Relaxed structures from a DFT study of B on O's site in SiO2 (P3221)

They can include metastable forms and reference structures, such as a clean host or a free molecule. Learned potentials proposed many of the starting structures, and made any amorphous part.

A periodic cell (1 B, 47 O and 24 Si atoms, charge -1, net moment 2 μB), relaxed in HSE06:
72
Lattice="-4.9196 -8.521 0 -9.8392 0 0 0 0 -10.8317" pbc="T T T"
Si -3.661 -6.326 -10.809
Si -10.955 -1.978 -10.79
Si -6.058 -2.013 -10.812
O -7.022 -6.285 -10.408
O -12.028 -6.057 -10.202
O -4.593 -1.808 -10.19
O -9.519 -1.704 -10.12
O -4.64 -6.897 -9.685
O -9.549 -6.781 -9.748
O -2.146 -2.504 -9.672
O -7.068 -2.42 -9.631
Si -6.152 -6.668 -9.056
Si -10.981 -6.509 -9.067
Si -3.607 -2.316 -9.006
Si -8.504 -2.174 -8.958
O -6.654 -8.164 -8.562
O -4.074 -3.697 -8.36
O -11.466 -7.865 -8.348
O -9.017 -3.555 -8.326
O -10.878 -5.353 -7.955
O -3.595 -1.215 -7.827
O -8.422 -1.058 -7.793
B -6.331 -5.435 -7.671
Si -2.618 -0.057 -7.285
Si -12.436 -8.396 -7.173
Si -9.969 -4.246 -7.233
Si -5.085 -4.166 -7.135
O -8.469 -7.432 -6.623
O -13.36 -7.206 -6.614
O -10.926 -3.131 -6.579
O -5.774 -2.78 -6.595
O -9.098 -4.911 -6.058
O -1.694 -0.636 -6.083
O -4.058 -4.668 -5.926
O -6.634 -0.424 -5.934
Si -8.542 -6.304 -5.473
Si -3.634 -6.124 -5.412
Si -1.203 -2.015 -5.427
Si -6.05 -1.819 -5.369
O -7.145 -6.051 -4.728
O -12.025 -5.975 -4.718
O -9.612 -1.759 -4.735
O -4.679 -1.575 -4.563
O -9.573 -6.796 -4.324
O -4.65 -6.717 -4.296
O -7.118 -2.467 -4.338
O -2.236 -2.54 -4.306
Si -10.985 -6.507 -3.619
Si -6.095 -6.533 -3.618
Si -3.638 -2.28 -3.564
Si -8.542 -2.245 -3.634
O -11.491 -7.881 -2.952
O -6.569 -7.934 -2.971
O -4.189 -3.662 -2.95
O -9.017 -3.629 -2.97
O -10.874 -5.384 -2.459
O -8.433 -1.137 -2.47
O -6.037 -5.424 -2.447
O -3.429 -1.268 -2.339
Si -9.932 -4.259 -1.801
Si -5.102 -4.3 -1.778
Si -7.501 -0.005 -1.809
Si -2.568 -0.034 -1.796
O -8.551 -7.468 -1.264
O -13.375 -7.405 -1.176
O -6.032 -3.162 -1.117
O -10.825 -3.111 -1.11
O -8.986 -4.929 -0.687
O -6.557 -0.642 -0.667
O -4.17 -4.94 -0.633
O -1.613 -0.603 -0.631
Si -8.523 -6.355 -0.089

A periodic cell (1 B, 47 O and 24 Si atoms, charge -2, net moment 1 μB), relaxed in HSE06:
72
Lattice="-4.9196 -8.521 0 -9.8392 0 0 0 0 -10.8317" pbc="T T T"
Si -3.671 -6.342 -10.795
Si -6.097 -2.003 -10.815
O -7.036 -6.165 -10.342
O -12.024 -6.133 -10.202
O -9.585 -1.669 -10.169
O -4.668 -1.763 -10.126
O -9.531 -6.736 -9.672
O -7.147 -2.451 -9.679
O -2.209 -2.497 -9.727
O -4.652 -6.806 -9.623
Si -6.171 -6.643 -9.017
Si -10.99 -6.525 -9.032
Si -3.643 -2.323 -9.004
Si -8.581 -2.161 -9.012
O -6.654 -8.178 -8.63
O -4.128 -3.718 -8.394
O -9.143 -3.525 -8.395
O -11.45 -7.889 -8.311
O -10.954 -5.342 -7.947
O -8.461 -1.042 -7.855
O -3.559 -1.258 -7.798
B -6.387 -5.503 -7.531
Si -2.574 -0.078 -7.312
Si -12.459 -8.425 -7.165
Si -9.997 -4.261 -7.237
Si -5.072 -4.223 -7.128
O -8.353 -7.424 -6.644
O -13.365 -7.236 -6.588
O -5.818 -2.865 -6.584
O -10.949 -3.188 -6.516
Si -7.737 -5.945 -6.232
O -9.01 -4.909 -6.17
O -1.589 -0.662 -6.161
O -4.012 -4.709 -5.952
O -6.704 -0.528 -5.943
Si -3.56 -6.148 -5.37
Si -1.171 -2.018 -5.418
Si -6.086 -1.89 -5.357
O -11.946 -6.006 -4.729
O -7.071 -5.889 -4.747
O -9.571 -1.777 -4.742
O -4.69 -1.646 -4.617
O -4.618 -6.703 -4.267
O -7.119 -2.522 -4.277
O -2.214 -2.449 -4.271
O -9.459 -6.916 -4.028
Si -10.886 -6.586 -3.595
Si -6.097 -6.474 -3.648
Si -8.564 -2.311 -3.599
Si -3.644 -2.242 -3.568
O -11.702 -7.887 -2.981
O -6.599 -7.869 -2.995
O -9.108 -3.686 -2.987
O -4.142 -3.638 -2.932
O -11.021 -5.43 -2.388
O -6.002 -5.411 -2.426
O -8.492 -1.239 -2.396
O -3.514 -1.195 -2.367
Si -7.541 -8.493 -1.846
Si -10.026 -4.325 -1.819
Si -5.058 -4.295 -1.775
Si -7.593 -0.033 -1.805
O -8.548 -7.453 -1.161
O -13.489 -7.49 -1.093
O -5.984 -3.159 -1.101
O -10.882 -3.13 -1.134
O -9.043 -4.913 -0.672
O -6.597 -0.642 -0.674
O -1.654 -0.605 -0.709
O -4.122 -4.944 -0.635
Si -8.534 -6.303 -0.042
Si -1.175 -1.972 -0.021

A periodic cell (1 B, 47 O and 24 Si atoms, charge -3), relaxed in HSE06:
72
Lattice="-4.9196 -8.521 0 -9.8392 0 0 0 0 -10.8317" pbc="T T T"
Si -13.51 -6.369 -10.777
Si -6.084 -2.005 -10.808
O -6.978 -6.21 -10.399
O -12.009 -6.169 -10.208
O -9.58 -1.643 -10.168
O -4.667 -1.745 -10.107
O -9.505 -6.733 -9.689
O -2.212 -2.473 -9.731
O -7.153 -2.428 -9.688
O -4.641 -6.826 -9.609
Si -6.169 -6.622 -8.976
Si -10.959 -6.529 -9.042
Si -3.64 -2.314 -8.979
Si -8.578 -2.138 -9.007
O -6.713 -8.188 -8.697
O -4.114 -3.718 -8.398
O -9.168 -3.484 -8.392
O -11.399 -7.894 -8.306
O -10.935 -5.335 -7.972
O -8.443 -1.01 -7.861
O -3.548 -1.256 -7.772
B -6.357 -5.537 -7.527
Si -2.565 -0.04 -7.328
Si -12.425 -8.409 -7.163
Si -9.977 -4.267 -7.234
Si -5.103 -4.266 -7.154
O -8.364 -7.416 -6.637
O -13.291 -7.2 -6.591
O -5.796 -2.86 -6.59
O -10.95 -3.202 -6.517
Si -7.678 -5.923 -6.291
O -9.015 -4.923 -6.162
O -1.57 -0.658 -6.189
O -3.973 -4.638 -5.956
O -6.699 -0.536 -5.934
Si -3.581 -6.096 -5.396
Si -1.176 -2.014 -5.442
Si -6.084 -1.909 -5.366
O -11.983 -5.971 -4.691
O -7.146 -5.839 -4.721
O -9.577 -1.783 -4.749
O -4.707 -1.654 -4.591
O -4.655 -6.672 -4.314
O -7.128 -2.533 -4.283
O -2.216 -2.432 -4.285
O -9.503 -6.949 -3.994
Si -6.128 -6.444 -3.683
Si -10.925 -6.586 -3.581
Si -8.574 -2.328 -3.61
Si -3.642 -2.249 -3.57
O -11.757 -7.888 -2.991
O -6.611 -7.85 -3.022
O -9.129 -3.697 -2.995
O -4.119 -3.644 -2.916
O -11.031 -5.439 -2.357
O -5.991 -5.406 -2.434
O -8.502 -1.265 -2.395
O -3.503 -1.199 -2.372
Si -7.533 -8.487 -1.865
Si -10.019 -4.339 -1.806
Si -5.04 -4.311 -1.767
Si -7.61 -0.053 -1.804
O -8.551 -7.468 -1.168
O -13.499 -7.52 -1.077
O -5.955 -3.171 -1.083
O -10.862 -3.145 -1.104
O -1.627 -0.613 -0.754
O -9.006 -4.923 -0.687
O -6.583 -0.657 -0.7
O -4.1 -4.971 -0.639
Si -8.486 -6.313 -0.047
Si -1.168 -1.959 -0.016

A periodic cell (48 O and 24 Si atoms), relaxed in DD-RSH-CAM:
72
Lattice="-4.9196 -8.521 0 -9.8392 0 0 0 0 -10.8317" pbc="T T T"
O -12.067 -6.038 -10.131
O -7.148 -6.038 -10.131
O -9.607 -1.777 -10.131
O -4.688 -1.778 -10.131
O -9.607 -6.744 -9.727
O -4.688 -6.744 -9.727
O -7.147 -2.484 -9.727
O -2.228 -2.484 -9.727
Si -11.012 -6.489 -9.026
Si -6.093 -6.489 -9.026
Si -8.553 -2.229 -9.026
Si -3.633 -2.229 -9.026
O -11.493 -7.834 -8.326
O -6.574 -7.834 -8.326
O -9.034 -3.573 -8.326
O -4.114 -3.573 -8.326
O -10.876 -5.35 -7.922
O -5.956 -5.35 -7.922
O -8.416 -1.089 -7.922
O -3.497 -1.089 -7.922
Si -9.953 -4.26 -7.221
Si -5.033 -4.26 -7.221
Si -7.493 0 -7.221
Si -2.573 0 -7.221
O -13.335 -7.43 -6.522
O -8.415 -7.43 -6.522
O -10.875 -3.17 -6.522
O -5.956 -3.17 -6.522
O -9.036 -4.949 -6.115
O -4.117 -4.948 -6.115
O -6.576 -0.688 -6.115
O -1.657 -0.688 -6.115
Si -8.553 -6.293 -5.416
Si -3.633 -6.293 -5.416
Si -6.093 -2.032 -5.416
Si -1.173 -2.032 -5.416
O -12.067 -6.038 -4.716
O -7.147 -6.038 -4.715
O -9.607 -1.778 -4.716
O -4.688 -1.777 -4.716
O -9.607 -6.744 -4.311
O -4.688 -6.744 -4.311
O -7.147 -2.484 -4.311
O -2.228 -2.484 -4.311
Si -11.012 -6.489 -3.611
Si -6.093 -6.489 -3.611
Si -8.552 -2.229 -3.611
Si -3.633 -2.229 -3.611
O -11.493 -7.834 -2.91
O -6.574 -7.834 -2.91
O -9.034 -3.573 -2.91
O -4.114 -3.573 -2.91
O -10.876 -5.35 -2.506
O -5.956 -5.35 -2.506
O -8.416 -1.089 -2.506
O -3.497 -1.089 -2.506
Si -9.953 -4.26 -1.805
Si -5.033 -4.26 -1.805
Si -7.493 0 -1.805
Si -2.573 0 -1.805
O -13.335 -7.43 -1.106
O -8.415 -7.43 -1.106
O -10.875 -3.17 -1.106
O -5.956 -3.17 -1.106
O -9.036 -4.948 -0.699
O -4.117 -4.948 -0.699
O -6.577 -0.688 -0.699
O -1.657 -0.688 -0.699
Si -8.553 -6.293 0
Si -3.633 -6.293 0
Si -6.093 -2.032 0
Si -1.173 -2.032 0

A periodic cell (1 B, 47 O and 24 Si atoms, charge +3), relaxed in DD-RSH-CAM:
72
Lattice="-4.9196 -8.521 0 -9.8392 0 0 0 0 -10.8317" pbc="T T T"
Si -3.798 -6.293 -10.815
Si -1.382 -1.915 -10.793
Si -8.605 -6.295 -10.745
O -12.265 -6.197 -10.016
O -7.589 -2.9 -10.039
O -2.591 -2.502 -9.976
B -8.18 -4.228 -9.904
O -9.738 -6.856 -9.849
O -5.023 -6.555 -9.801
O -5.139 -1.881 -9.814
O -9.963 -1.639 -9.816
O -7.457 -5.473 -9.736
Si -11.123 -6.661 -9.039
Si -8.77 -2.195 -9.002
Si -3.803 -2.231 -8.986
Si -6.041 -6.125 -8.67
O -9.02 -3.831 -8.682
O -11.434 -8.035 -8.339
O -4.103 -3.586 -8.22
O -6.776 -7.408 -8.115
O -3.416 -1.008 -8.052
O -10.891 -5.501 -7.968
O -8.232 -1.326 -7.858
Si -9.905 -4.496 -7.285
Si -4.979 -4.466 -7.223
Si -2.549 -0.009 -7.168
Si -7.301 -0.195 -7.14
O -10.599 -3.228 -6.678
O -13.068 -7.64 -6.365
O -5.967 -3.509 -6.424
O -1.418 -0.789 -6.358
O -8.87 -5.19 -6.333
O -8.438 -7.747 -6.188
O -3.983 -5.211 -6.245
O -6.342 -0.952 -6.164
Si -10.803 -2.08 -5.538
Si -13.275 -6.418 -5.358
Si -5.939 -2.276 -5.388
Si -8.46 -6.404 -5.338
O -7.005 -6.064 -4.801
O -4.491 -2.006 -4.812
O -9.389 -1.93 -4.831
O -11.944 -6.011 -4.559
O -2.014 -2.437 -4.391
O -4.537 -6.816 -4.298
O -6.958 -2.564 -4.203
O -9.485 -6.591 -4.138
Si -5.936 -6.433 -3.673
Si -3.417 -2.181 -3.661
Si -8.393 -2.223 -3.626
Si -10.893 -6.417 -3.42
O -6.418 -7.723 -2.89
O -3.815 -3.448 -2.784
O -5.781 -5.206 -2.674
O -8.84 -3.491 -2.728
O -8.371 -0.965 -2.661
O -3.389 -0.914 -2.658
O -11.392 -7.703 -2.619
O -10.652 -5.311 -2.253
Si -7.405 -8.388 -1.876
Si -4.87 -4.193 -1.873
Si -12.499 -8.461 -1.758
Si -9.867 -4.073 -1.704
O -5.901 -3.163 -1.175
O -8.196 -7.161 -1.12
O -13.52 -7.47 -1.045
O -10.768 -2.991 -1.035
O -4.074 -4.915 -0.705
O -1.73 -0.551 -0.658
O -6.876 -0.782 -0.562
O -8.96 -4.679 -0.285
Si -6.238 -2.121 -0.067

A periodic cell (1 B, 47 O and 24 Si atoms, charge +2, net moment 1 μB), relaxed in DD-RSH-CAM:
72
Lattice="-4.9196 -8.521 0 -9.8392 0 0 0 0 -10.8317" pbc="T T T"
Si -3.653 -6.171 -10.703
Si -10.865 -2.273 -10.723
O -7.359 -6.247 -10.345
O -4.526 -1.769 -10.157
O -9.838 -6.99 -10.048
O -9.424 -2.188 -9.974
O -12.168 -5.85 -9.884
O -6.812 -2.903 -9.653
O -4.858 -6.132 -9.645
O -2.106 -2.582 -9.599
Si -6.353 -6.055 -9.155
Si -10.913 -6.365 -9.068
Si -8.227 -2.241 -9.01
Si -3.443 -1.977 -9
B -6.784 -4.035 -8.623
O -10.249 -5.115 -8.308
O -3.197 -0.586 -8.295
O -7.934 -0.982 -8.176
O -8.129 -3.654 -8.077
O -11.307 -7.45 -7.979
O -4.047 -3.038 -7.972
O -6.632 -7.005 -7.922
Si -12.258 -8.402 -7.151
Si -7.325 -8.266 -7.197
Si -9.469 -4.336 -7.198
Si -5.072 -3.907 -7.158
O -10.22 -3.05 -6.706
O -4.368 -5.181 -6.57
O -13.482 -7.621 -6.539
O -1.321 -0.682 -6.515
O -8.356 -7.729 -6.122
O -8.847 -5.207 -6.067
O -5.9 -3.142 -6.066
O -6.524 -0.64 -6.035
Si -10.804 -1.969 -5.652
Si -4.088 -6.431 -5.587
Si -8.845 -6.555 -5.175
Si -6.059 -1.849 -5.125
O -2.272 -2.546 -4.937
O -5.449 -6.758 -4.847
O -10.3 -6.852 -4.626
O -9.656 -1.63 -4.609
O -12.791 -6.176 -4.503
O -4.648 -1.536 -4.472
O -7.164 -2.201 -4.051
O -7.839 -6.331 -3.972
Si -3.382 -2.257 -3.814
Si -11.493 -6.492 -3.625
Si -6.319 -6.512 -3.535
Si -8.643 -2.104 -3.469
O -3.885 -3.602 -3.136
O -9.102 -3.518 -2.921
O -11.104 -5.185 -2.813
O -5.836 -5.227 -2.751
O -2.759 -1.344 -2.69
O -6.188 -7.755 -2.552
O -11.743 -7.705 -2.6
O -8.621 -1.046 -2.272
Si -10.021 -4.395 -1.966
Si -4.79 -4.292 -2.034
Si -2.212 -0.212 -1.738
Si -7.646 -0.036 -1.527
O -9.113 -5.41 -1.156
O -5.651 -3.218 -1.2
O -8.385 -7.942 -1.143
O -3.884 -5.068 -0.985
O -10.782 -3.442 -0.94
O -1.369 -0.877 -0.553
O -13.384 -7.607 -0.549
O -6.704 -0.924 -0.539
Si -8.705 -6.655 -0.277
Si -5.838 -2.152 -0.081

A periodic cell (1 B, 47 O and 24 Si atoms, charge +1), relaxed in DD-RSH-CAM:
72
Lattice="-4.9196 -8.521 0 -9.8392 0 0 0 0 -10.8317" pbc="T T T"
Si -5.917 -1.978 -10.825
Si -8.403 -6.413 -10.711
O -4.487 -1.484 -10.352
O -12.001 -6.128 -10.216
O -9.283 -1.915 -10.172
O -7.078 -6.032 -9.882
O -9.544 -6.758 -9.655
O -4.604 -6.814 -9.718
O -2.028 -2.353 -9.747
O -6.729 -2.537 -9.367
Si -3.479 -2.013 -9.211
Si -10.97 -6.439 -9.046
Si -5.942 -6.612 -8.872
Si -8.37 -2.22 -8.921
O -4.278 -3.309 -8.716
O -6.431 -8.018 -8.299
O -11.454 -7.697 -8.196
O -8.83 -3.547 -8.209
O -10.866 -5.178 -8.077
Si -5.721 -3.373 -8.039
O -3.472 -1.034 -7.967
O -8.255 -1.044 -7.89
B -5.501 -5.255 -7.452
Si -9.946 -4.199 -7.24
Si -2.536 -0.004 -7.191
Si -12.418 -8.375 -7.137
O -5.966 -2.45 -6.796
O -13.546 -7.409 -6.598
O -8.328 -7.34 -6.59
O -10.883 -3.092 -6.599
O -4.736 -5.19 -6.347
O -9.121 -4.935 -6.111
O -1.751 -0.694 -5.999
O -6.696 -0.314 -5.834
Si -3.925 -6.321 -5.464
Si -8.686 -6.304 -5.428
Si -1.255 -2.073 -5.386
Si -6.138 -1.734 -5.372
O -12.372 -5.995 -4.727
O -7.396 -6.003 -4.554
O -9.713 -1.872 -4.638
O -4.756 -1.648 -4.602
O -9.887 -6.828 -4.534
O -7.2 -2.484 -4.454
O -2.355 -2.61 -4.366
O -4.918 -6.759 -4.321
Si -11.213 -6.509 -3.709
Si -8.566 -2.328 -3.636
Si -3.694 -2.268 -3.574
Si -6.276 -6.493 -3.542
O -11.601 -7.856 -2.927
O -6.701 -7.877 -2.913
O -8.936 -3.705 -2.932
O -4.276 -3.611 -2.945
O -10.874 -5.397 -2.608
O -8.408 -1.212 -2.51
O -6.056 -5.401 -2.398
O -3.415 -1.255 -2.373
Si -9.839 -4.448 -1.843
Si -5.067 -4.329 -1.767
Si -7.559 -0.072 -1.815
Si -2.447 -0.16 -1.726
O -13.399 -7.511 -1.121
O -10.67 -3.382 -0.995
O -5.907 -3.237 -0.936
O -1.292 -0.839 -0.86
O -8.178 -7.696 -0.789
O -8.882 -5.219 -0.823
O -4.072 -5.014 -0.735
O -6.706 -0.775 -0.629
Si -13.438 -6.358 -0.028
Si -10.734 -2.127 -0.033

A periodic cell (1 B, 47 O and 24 Si atoms, net moment 1 μB), relaxed in DD-RSH-CAM:
72
Lattice="-4.9196 -8.521 0 -9.8392 0 0 0 0 -10.8317" pbc="T T T"
Si -10.992 -2.002 -10.809
Si -6.112 -2.024 -10.822
O -7.185 -6.229 -10.26
O -4.686 -1.815 -10.155
O -12.161 -6.017 -10.109
O -9.607 -1.758 -10.066
O -4.744 -6.936 -9.824
O -9.695 -6.784 -9.816
O -2.231 -2.49 -9.744
O -7.142 -2.435 -9.676
Si -6.175 -6.742 -9.132
Si -11.058 -6.473 -9.058
Si -3.642 -2.277 -9.043
Si -8.542 -2.181 -8.963
O -6.609 -8.127 -8.457
O -11.526 -7.794 -8.308
O -4.084 -3.627 -8.333
O -8.981 -3.541 -8.265
O -10.845 -5.32 -7.984
O -3.582 -1.183 -7.888
O -8.41 -1.051 -7.843
B -6.249 -5.408 -7.74
Si -2.612 -0.104 -7.251
Si -12.45 -8.423 -7.175
Si -9.935 -4.27 -7.219
Si -4.983 -4.111 -7.092
O -8.408 -7.473 -6.584
O -13.393 -7.298 -6.546
O -10.873 -3.207 -6.501
O -5.757 -2.853 -6.502
O -9.041 -4.994 -6.123
O -1.7 -0.739 -6.11
O -4.065 -4.807 -5.975
O -6.622 -0.488 -5.997
Si -8.528 -6.344 -5.46
Si -3.612 -6.211 -5.372
Si -1.209 -2.074 -5.4
Si -6.067 -1.829 -5.342
O -7.112 -6.117 -4.771
O -12.018 -6.042 -4.714
O -9.661 -1.786 -4.679
O -4.712 -1.592 -4.551
O -9.564 -6.775 -4.327
O -4.651 -6.7 -4.265
O -2.29 -2.548 -4.33
O -7.16 -2.426 -4.348
Si -10.959 -6.497 -3.616
Si -6.09 -6.501 -3.612
Si -8.555 -2.209 -3.615
Si -3.647 -2.24 -3.56
O -11.433 -7.843 -2.915
O -6.544 -7.847 -2.894
O -8.99 -3.561 -2.904
O -4.189 -3.582 -2.897
O -10.839 -5.332 -2.531
O -6.045 -5.334 -2.529
O -8.405 -1.065 -2.521
O -3.396 -1.184 -2.412
Si -12.386 -8.508 -1.826
Si -5.12 -4.267 -1.797
Si -9.932 -4.238 -1.813
Si -2.544 -0.01 -1.786
O -8.505 -7.474 -1.206
O -13.3 -7.387 -1.18
O -6.036 -3.174 -1.091
O -10.824 -3.121 -1.106
O -9.041 -4.96 -0.711
O -4.234 -4.978 -0.68
O -6.585 -0.677 -0.692
O -1.621 -0.629 -0.64
Si -8.623 -6.357 -0.081
Si -3.694 -6.324 -0.022

A periodic cell (1 B, 47 O and 24 Si atoms, charge -1, net moment 2 μB), relaxed in DD-RSH-CAM:
72
Lattice="-4.9196 -8.521 0 -9.8392 0 0 0 0 -10.8317" pbc="T T T"
Si -3.672 -6.353 -10.815
Si -10.97 -1.997 -10.789
Si -6.075 -2.044 -10.816
O -7.086 -6.317 -10.366
O -12.09 -6.068 -10.146
O -4.657 -1.828 -10.139
O -9.583 -1.717 -10.065
O -9.616 -6.767 -9.805
O -4.697 -6.891 -9.745
O -2.207 -2.474 -9.723
O -7.135 -2.402 -9.69
Si -6.163 -6.658 -9.068
Si -10.995 -6.475 -9.069
Si -3.623 -2.29 -9.006
Si -8.519 -2.144 -8.959
O -6.64 -8.121 -8.525
O -11.447 -7.79 -8.296
O -4.039 -3.642 -8.313
O -8.999 -3.485 -8.265
O -10.825 -5.296 -8.017
O -3.572 -1.172 -7.871
O -8.371 -1.008 -7.848
B -6.298 -5.396 -7.704
Si -2.593 -0.066 -7.283
Si -12.406 -8.387 -7.171
Si -9.935 -4.243 -7.232
Si -5.036 -4.158 -7.127
O -8.408 -7.468 -6.572
O -13.324 -7.24 -6.565
O -10.884 -3.186 -6.519
O -5.71 -2.813 -6.529
O -9.079 -4.975 -6.115
O -1.678 -0.707 -6.135
O -4.031 -4.718 -5.958
O -6.615 -0.471 -5.977
Si -8.554 -6.329 -5.468
Si -3.647 -6.15 -5.404
Si -1.224 -2.05 -5.424
Si -6.065 -1.837 -5.362
O -7.206 -6.071 -4.675
O -12.086 -6.002 -4.658
O -9.682 -1.78 -4.677
O -4.754 -1.589 -4.499
O -9.634 -6.781 -4.375
O -2.311 -2.527 -4.364
O -7.186 -2.444 -4.395
O -4.714 -6.701 -4.344
Si -10.995 -6.482 -3.616
Si -6.112 -6.507 -3.618
Si -3.658 -2.258 -3.566
Si -8.561 -2.216 -3.636
O -6.552 -7.871 -2.915
O -11.46 -7.823 -2.9
O -8.998 -3.562 -2.913
O -4.174 -3.611 -2.904
O -6.002 -5.379 -2.496
O -10.826 -5.334 -2.517
O -8.388 -1.085 -2.531
O -3.38 -1.228 -2.4
Si -9.903 -4.255 -1.8
Si -5.075 -4.305 -1.782
Si -7.462 -0.008 -1.815
Si -2.539 -0.035 -1.795
O -8.523 -7.517 -1.226
O -13.318 -7.457 -1.123
O -10.777 -3.151 -1.054
O -5.989 -3.213 -1.068
O -8.975 -4.991 -0.743
O -4.154 -5.006 -0.693
O -6.536 -0.712 -0.727
O -1.594 -0.653 -0.672
Si -8.549 -6.386 -0.097

A periodic cell (1 B, 47 O and 24 Si atoms, charge -2, net moment 1 μB), relaxed in DD-RSH-CAM:
72
Lattice="-4.9196 -8.521 0 -9.8392 0 0 0 0 -10.8317" pbc="T T T"
Si -3.675 -6.359 -10.802
Si -6.122 -2.04 -10.816
O -7.095 -6.187 -10.299
O -12.075 -6.13 -10.154
O -4.742 -1.792 -10.075
O -9.655 -1.674 -10.102
O -2.28 -2.466 -9.774
O -4.696 -6.783 -9.679
O -9.59 -6.736 -9.733
O -7.218 -2.44 -9.734
Si -6.172 -6.635 -9.032
Si -11 -6.491 -9.039
Si -3.671 -2.306 -9.004
Si -8.597 -2.129 -9.007
O -6.634 -8.15 -8.619
O -11.434 -7.813 -8.267
O -4.119 -3.675 -8.349
O -9.118 -3.454 -8.321
O -10.894 -5.291 -8.007
O -8.409 -0.988 -7.909
O -3.548 -1.226 -7.843
B -6.357 -5.515 -7.536
Si -2.54 -0.102 -7.332
Si -12.427 -8.414 -7.171
Si -9.957 -4.265 -7.23
Si -5.047 -4.234 -7.121
O -8.257 -7.453 -6.629
O -13.326 -7.267 -6.547
O -10.904 -3.254 -6.455
O -5.768 -2.911 -6.521
Si -7.711 -5.967 -6.226
O -8.988 -4.972 -6.219
O -1.571 -0.746 -6.23
O -4.001 -4.763 -5.982
O -6.688 -0.579 -5.996
Si -3.57 -6.173 -5.364
Si -1.197 -2.058 -5.425
Si -6.109 -1.912 -5.356
O -12.002 -6.024 -4.676
O -7.085 -5.923 -4.739
O -9.652 -1.792 -4.687
O -4.776 -1.655 -4.545
O -4.659 -6.696 -4.303
O -7.195 -2.499 -4.332
O -2.301 -2.44 -4.347
O -9.515 -6.871 -4.056
Si -10.91 -6.546 -3.579
Si -6.098 -6.456 -3.646
Si -8.592 -2.28 -3.6
Si -3.668 -2.216 -3.571
O -11.671 -7.825 -2.91
O -6.589 -7.807 -2.945
O -9.091 -3.623 -2.928
O -4.131 -3.578 -2.885
O -5.965 -5.358 -2.488
O -8.46 -1.182 -2.453
O -10.987 -5.371 -2.42
O -3.458 -1.154 -2.424
Si -7.508 -8.492 -1.841
Si -10 -4.308 -1.807
Si -5.034 -4.293 -1.78
Si -7.561 -0.035 -1.799
O -8.509 -7.491 -1.131
O -10.834 -3.154 -1.07
O -5.951 -3.21 -1.053
O -13.435 -7.538 -1.036
O -9.032 -4.968 -0.716
O -4.108 -5.006 -0.699
O -6.583 -0.714 -0.724
O -1.634 -0.646 -0.746
Si -8.554 -6.331 -0.051
Si -1.194 -1.982 -0.008

A periodic cell (1 B, 47 O and 24 Si atoms, charge -3), relaxed in DD-RSH-CAM:
72
Lattice="-4.9196 -8.521 0 -9.8392 0 0 0 0 -10.8317" pbc="T T T"
Si -13.515 -6.389 -10.781
Si -6.112 -2.051 -10.811
O -7.035 -6.23 -10.364
O -12.057 -6.16 -10.164
O -4.744 -1.783 -10.059
O -9.653 -1.646 -10.092
O -9.561 -6.737 -9.754
O -7.231 -2.424 -9.75
O -2.287 -2.442 -9.782
O -4.688 -6.795 -9.66
Si -10.966 -6.495 -9.052
Si -6.175 -6.608 -8.989
Si -3.671 -2.305 -8.984
Si -8.593 -2.107 -8.997
O -6.69 -8.159 -8.687
O -4.1 -3.683 -8.353
O -11.385 -7.818 -8.27
O -9.139 -3.41 -8.308
O -10.868 -5.285 -8.037
O -8.382 -0.958 -7.913
O -3.545 -1.224 -7.828
B -6.342 -5.523 -7.537
Si -2.536 -0.07 -7.354
Si -12.39 -8.395 -7.168
Si -9.935 -4.273 -7.226
Si -5.076 -4.269 -7.143
O -8.269 -7.444 -6.634
O -13.252 -7.232 -6.545
O -5.733 -2.895 -6.519
O -10.906 -3.276 -6.449
Si -7.646 -5.947 -6.294
O -1.556 -0.751 -6.271
O -8.987 -4.988 -6.212
O -3.965 -4.697 -5.979
O -6.677 -0.58 -5.989
Si -1.208 -2.057 -5.452
Si -3.582 -6.124 -5.386
Si -6.108 -1.924 -5.359
O -7.141 -5.893 -4.736
O -9.67 -1.794 -4.69
O -12.03 -5.985 -4.64
O -4.808 -1.655 -4.498
O -2.315 -2.423 -4.369
O -4.677 -6.671 -4.337
O -7.216 -2.511 -4.349
O -9.552 -6.89 -4.003
Si -6.12 -6.432 -3.689
Si -10.949 -6.538 -3.558
Si -8.609 -2.295 -3.614
Si -3.67 -2.22 -3.57
O -6.587 -7.789 -2.968
O -11.728 -7.817 -2.909
O -9.116 -3.633 -2.937
O -4.108 -3.584 -2.867
O -5.961 -5.351 -2.507
O -8.471 -1.208 -2.454
O -11.009 -5.37 -2.382
O -3.437 -1.161 -2.425
Si -7.493 -8.484 -1.86
Si -9.996 -4.318 -1.792
Si -5.018 -4.315 -1.778
Si -7.578 -0.058 -1.795
O -8.512 -7.504 -1.149
O -13.446 -7.581 -1.005
O -10.809 -3.158 -1.038
O -5.923 -3.232 -1.034
O -6.567 -0.74 -0.754
O -1.608 -0.647 -0.78
O -9.002 -4.978 -0.729
O -4.091 -5.045 -0.711
Si -8.506 -6.342 -0.061
Si -1.187 -1.964 0
